Relaxed structures: AsSBr

In AsSBr, one As atom in 8 was replaced by Si, Zn or Ge. All runs used one cell of 24 atoms, in which the atoms and the lattice relaxed.

AsSBr (P21/m), relaxed in r2SCAN+D3(BJ):
{"group": "P2_1/m", "cell": {"a": 6.253, "b": 3.712, "c": 6.598, "beta": 90.94}, "sites": [["As", "2e", 0.494, 0.25, 0.2162], ["Br", "2e", 0.2195, 0.75, 0.3834], ["S", "2e", 0.2829, 0.25, 0.9264]]}

Si substituting for As in AsSBr (P21/m), 1 in 8, spin-polarized, relaxed in r2SCAN+D3(BJ):
24
Lattice="-6.4501 0 -6.3494 6.7074 0 -6.2134 0.1287 -7.4697 -6.2814" pbc="T T T"
As -1.077 -6.528 -15.653
S 0.814 -6.399 -14.358
S 0.814 -2.938 -14.358
Br -2.331 -4.669 -13.929
Br 2.772 -6.694 -11.191
Br -3.85 -6.537 -11.191
Br 2.772 -2.643 -11.191
S -0.269 -4.669 -10.763
S -0.24 -0.9 -10.784
As 1.744 -0.888 -9.641
As -1.204 -6.531 -9.374
Si -5.219 -4.669 -9.382
As -1.204 -2.806 -9.374
As 1.542 -4.669 -9.303
As 5.373 -2.809 -9.303
S 0.645 -6.452 -8.035
S 0.645 -2.885 -8.035
Br -2.57 -4.669 -7.785
Br -2.265 -0.94 -7.675
Br 4.314 -0.928 -7.607
Br 2.6 -2.8 -4.841
S -0.419 -4.669 -4.497
S -0.369 -0.968 -4.502
As 1.615 -0.98 -3.36

Si substituting for As in AsSBr (P21/m), 1 in 8, spin-polarized, relaxed in rVV10:
24
Lattice="-6.486 0 -6.1603 6.8559 0 -6.1412 0.185 -7.5116 -6.1508" pbc="T T T"
As -0.97 -6.558 -15.396
S 0.983 -6.448 -14.024
S 0.983 -2.942 -14.024
Br -2.226 -4.695 -13.625
Br 2.953 -6.63 -10.955
Br 2.953 -2.76 -10.955
Br -3.768 -6.519 -10.927
S -0.191 -4.695 -10.614
S -0.166 -0.925 -10.629
As 1.783 -0.91 -9.268
As -1.174 -6.571 -9.218
Si -5.099 -4.695 -9.222
As 1.704 -4.695 -9.15
As -1.174 -2.819 -9.218
As 5.516 -2.832 -9.235
S 0.74 -6.554 -7.806
S 0.74 -2.836 -7.806
Br -2.5 -4.695 -7.545
Br 4.321 -0.953 -7.467
Br -2.35 -0.924 -7.477
Br 2.718 -2.871 -4.767
S -0.367 -4.695 -4.504
S -0.351 -0.953 -4.478
As 1.598 -0.967 -3.117

Si substituting for As in AsSBr (P21/m), 1 in 8, spin-polarized, relaxed in r2SCAN+D3(BJ)-ATM:
24
Lattice="-6.4493 0 -6.4139 6.704 0 -6.2739 0.1274 -7.4957 -6.3439" pbc="T T T"
As -1.075 -6.55 -15.796
S 0.816 -6.423 -14.507
S 0.816 -2.946 -14.507
Br -2.334 -4.685 -14.073
Br 2.765 -6.723 -11.299
Br -3.849 -6.575 -11.306
Br 2.765 -2.647 -11.299
S -0.278 -4.685 -10.851
S -0.247 -0.899 -10.877
As 1.754 -0.891 -9.766
As -1.204 -6.557 -9.463
Si -5.226 -4.685 -9.452
As -1.204 -2.813 -9.463
As 1.53 -4.685 -9.388
As 5.374 -2.819 -9.382
S 0.642 -6.466 -8.128
S 0.642 -2.904 -8.128
Br -2.595 -4.685 -7.887
Br -2.256 -0.946 -7.759
Br 4.321 -0.928 -7.689
Br 2.6 -2.794 -4.892
S -0.422 -4.685 -4.513
S -0.374 -0.974 -4.533
As 1.627 -0.982 -3.422

Zn substituting for As in AsSBr (P21/m), 1 in 8, relaxed in r2SCAN+D3(BJ):
24
Lattice="-6.3514 0 -6.186 6.7564 0 -6.2112 0.2025 -7.3192 -6.1986" pbc="T T T"
As -0.859 -6.309 -15.524
S 1 -6.396 -14.149
S 1 -2.753 -14.149
Br -2.018 -4.574 -13.725
Br -3.675 -6.366 -10.955
Br 2.853 -6.357 -11.033
Br 2.853 -2.792 -11.033
S -0.137 -4.574 -10.673
S -0.106 -0.854 -10.666
As 1.752 -4.574 -9.38
As -1.125 -6.481 -9.294
Zn -4.634 -4.574 -9.326
As 5.493 -2.84 -9.338
As -1.125 -2.668 -9.294
As 1.728 -0.85 -9.214
S 0.721 -6.42 -7.917
S 0.721 -2.729 -7.917
Br -2.516 -4.574 -7.766
Br -2.322 -0.984 -7.524
Br 4.232 -0.846 -7.536
Br 2.676 -2.783 -4.769
S -0.435 -4.574 -4.484
S -0.309 -0.976 -4.468
As 1.525 -0.98 -3.015

Zn substituting for As in AsSBr (P21/m), 1 in 8, relaxed in rVV10:
24
Lattice="-6.4216 0 -6.0649 6.899 0 -6.1594 0.2387 -7.4495 -6.1121" pbc="T T T"
As -0.8 -6.437 -15.343
S 1.087 -6.518 -13.896
S 1.087 -2.794 -13.896
Br -2.037 -4.656 -13.498
Br 2.986 -6.491 -10.92
Br 2.986 -2.821 -10.92
Br -3.664 -6.476 -10.809
S -0.082 -4.656 -10.583
S -0.068 -0.877 -10.584
As 5.622 -2.875 -9.279
As -1.097 -6.575 -9.198
As 1.825 -4.656 -9.175
As -1.097 -2.736 -9.198
Zn -4.697 -4.656 -9.078
As 1.825 -0.868 -9.082
S 0.79 -6.518 -7.75
S 0.79 -2.794 -7.75
Br -2.494 -4.656 -7.584
Br -2.333 -0.979 -7.391
Br 4.327 -0.884 -7.438
Br 2.757 -2.836 -4.744
S -0.4 -4.656 -4.48
S -0.306 -0.985 -4.472
As 1.586 -0.995 -2.97

Zn substituting for As in AsSBr (P21/m), 1 in 8, relaxed in r2SCAN+D3(BJ)-ATM:
24
Lattice="-6.3558 0 -6.2386 6.7605 0 -6.2635 0.2024 -7.3315 -6.251" pbc="T T T"
As -0.858 -6.318 -15.648
S 1.004 -6.407 -14.281
S 1.004 -2.758 -14.281
Br -2.013 -4.582 -13.85
Br 2.85 -6.364 -11.119
Br 2.85 -2.801 -11.119
Br -3.676 -6.376 -11.04
S -0.144 -4.582 -10.75
S -0.11 -0.855 -10.741
As 1.756 -4.582 -9.475
As -1.126 -6.494 -9.368
Zn -4.631 -4.582 -9.419
As 5.497 -2.846 -9.41
As -1.126 -2.67 -9.368
As 1.725 -0.852 -9.29
S 0.724 -6.436 -7.998
S 0.724 -2.728 -7.998
Br -2.519 -4.582 -7.842
Br -2.327 -0.989 -7.596
Br 4.231 -0.844 -7.608
Br 2.679 -2.788 -4.801
S -0.438 -4.582 -4.505
S -0.312 -0.978 -4.49
As 1.522 -0.98 -3.039

Ge substituting for As in AsSBr (P21/m), 1 in 8, relaxed in r2SCAN+D3(BJ):
24
Lattice="-6.4072 0 -6.26 6.759 0 -6.2264 0.1759 -7.4164 -6.2432" pbc="T T T"
As -0.948 -6.422 -15.592
S 0.924 -6.487 -14.247
S 0.924 -2.784 -14.247
Br -2.05 -4.635 -13.858
Br -3.72 -6.42 -11.136
Br 2.819 -6.415 -11.097
Br 2.819 -2.856 -11.097
S -0.195 -4.635 -10.725
S -0.19 -0.913 -10.715
Ge -4.734 -4.635 -9.533
As 1.743 -4.635 -9.527
As -1.166 -6.553 -9.338
As 5.459 -2.848 -9.332
As -1.166 -2.718 -9.338
As 1.633 -0.913 -9.264
S 0.694 -6.566 -7.977
S 0.694 -2.705 -7.977
Br -2.419 -4.635 -7.705
Br -2.373 -0.948 -7.596
Br 4.21 -0.906 -7.579
Br 2.687 -2.851 -4.876
S -0.404 -4.635 -4.505
S -0.366 -0.942 -4.472
As 1.457 -0.942 -3.021

Ge substituting for As in AsSBr (P21/m), 1 in 8, relaxed in rVV10:
24
Lattice="-6.48 0 -6.1064 6.9164 0 -6.1561 0.2182 -7.519 -6.1312" pbc="T T T"
As -0.882 -6.53 -15.355
S 1.016 -6.595 -13.92
S 1.016 -2.803 -13.92
Br -2.081 -4.699 -13.585
Br -3.687 -6.549 -10.925
Br 2.979 -6.546 -10.928
Br 2.979 -2.853 -10.928
S -0.129 -4.699 -10.601
S -0.136 -0.937 -10.601
As -1.132 -6.62 -9.217
Ge -4.792 -4.699 -9.203
As 1.81 -4.699 -9.247
As 5.598 -2.869 -9.249
As -1.132 -2.779 -9.217
As 1.757 -0.929 -9.116
S 0.771 -6.617 -7.779
S 0.771 -2.782 -7.779
Br -2.404 -4.699 -7.483
Br 4.313 -0.925 -7.465
Br -2.385 -0.955 -7.44
Br 2.793 -2.849 -4.818
S -0.376 -4.699 -4.492
S -0.354 -0.942 -4.47
As 1.538 -0.951 -2.984

Ge substituting for As in AsSBr (P21/m), 1 in 8, relaxed in r2SCAN+D3(BJ)-ATM:
24
Lattice="-6.4149 0 -6.3157 6.7652 0 -6.2798 0.1751 -7.4323 -6.2978" pbc="T T T"
As -0.951 -6.435 -15.721
S 0.924 -6.504 -14.383
S 0.924 -2.786 -14.383
Br -2.044 -4.645 -13.984
Br -3.726 -6.428 -11.228
Br 2.815 -6.421 -11.191
Br 2.815 -2.869 -11.191
S -0.2 -4.645 -10.806
S -0.197 -0.911 -10.792
Ge -4.735 -4.645 -9.634
As 1.75 -4.645 -9.633
As -1.167 -6.568 -9.412
As 5.464 -2.856 -9.405
As -1.167 -2.722 -9.412
As 1.626 -0.912 -9.341
S 0.696 -6.588 -8.06
S 0.696 -2.702 -8.06
Br -2.407 -4.645 -7.781
Br -2.38 -0.953 -7.671
Br 4.21 -0.906 -7.653
Br 2.689 -2.863 -4.913
S -0.409 -4.645 -4.527
S -0.372 -0.947 -4.495
As 1.45 -0.946 -3.044
